Relaxed structures: AgCd2GaS4

In AgCd2GaS4, every Ag atom was replaced by Cu or Au. Each began in the structure of AgCd2GaS4, and the atoms and the lattice relaxed within its symmetry.

AgCd2GaS4 (I-42m), relaxed in HSE06 (VASP):
{"group": "I-42m", "cell": {"a": 5.84, "c": 11.097}, "sites": [["Ag", "2a", 0, 0, 0], ["Cd", "4d", 0, 0.5, 0.25], ["Ga", "2b", 0, 0, 0.5], ["S", "8i", 0.2285, 0.2285, 0.6168]]}

AgCd2GaS4 (I-42m), relaxed in PBEsol (GPAW):
{"group": "I-42m", "cell": {"a": 5.749, "c": 11.083}, "sites": [["Ag", "2a", 0, 0, 0], ["Cd", "4d", 0, 0.5, 0.25], ["Ga", "2b", 0, 0, 0.5], ["S", "8i", 0.2345, 0.2345, 0.6171]]}

CuCd2GaS4 (I-42m), relaxed in HSE06 (VASP):
{"group": "I-42m", "cell": {"a": 5.61, "c": 11.272}, "sites": [["Cd", "4d", 0, 0.5, 0.25], ["Cu", "2a", 0, 0, 0], ["Ga", "2b", 0, 0, 0.5], ["S", "8i", 0.2443, 0.2443, 0.61]]}

CuCd2GaS4 (I-42m), relaxed in PBEsol (GPAW):
{"group": "I-42m", "cell": {"a": 5.525, "c": 11.236}, "sites": [["Cd", "4d", 0, 0.5, 0.25], ["Cu", "2a", 0, 0, 0], ["Ga", "2b", 0, 0, 0.5], ["S", "8i", 0.2488, 0.2488, 0.1103]]}

AuCd2GaS4 (I-42m), unstable to distortion according to a learned potential, relaxed in PBEsol (GPAW):
{"group": "I-42m", "cell": {"a": 5.718, "c": 11.161}, "sites": [["Au", "2a", 0, 0, 0], ["Cd", "4d", 0, 0.5, 0.25], ["Ga", "2b", 0, 0, 0.5], ["S", "8i", 0.236, 0.236, 0.6167]]}

AuCd2GaS4 (I-42m), unstable to distortion according to a learned potential, relaxed in r2SCAN (VASP):
{"group": "I-42m", "cell": {"a": 5.772, "c": 11.167}, "sites": [["Au", "2a", 0, 0, 0], ["Cd", "4d", 0, 0.5, 0.25], ["Ga", "2b", 0, 0, 0.5], ["S", "8i", 0.2322, 0.2322, 0.6151]]}

AuCd2GaS4 (I-42m), held on the lattice of AgCd2GaS4, relaxed in HSE06 (VASP):
{"group": "I-42m", "cell": {"a": 5.841, "c": 11.098}, "sites": [["Au", "2a", 0, 0, 0], ["Cd", "4d", 0, 0.5, 0.25], ["Ga", "2b", 0, 0, 0.5], ["S", "8i", 0.2313, 0.2313, 0.6154]]}

AuCd2GaS4 (I-42m), held on the lattice of AgCd2GaS4, relaxed in PBEsol (GPAW):
{"group": "I-42m", "cell": {"a": 5.749, "c": 11.083}, "sites": [["Au", "2a", 0, 0, 0], ["Cd", "4d", 0, 0.5, 0.25], ["Ga", "2b", 0, 0, 0.5], ["S", "8i", 0.2359, 0.2359, 0.6166]]}

AuCd2GaS4 (I-42m), held on the lattice of AgCd2GaS4, relaxed in r2SCAN (VASP):
{"group": "I-42m", "cell": {"a": 5.83, "c": 11.056}, "sites": [["Au", "2a", 0, 0, 0], ["Cd", "4d", 0, 0.5, 0.25], ["Ga", "2b", 0, 0, 0.5], ["S", "8i", 0.2319, 0.2319, 0.615]]}
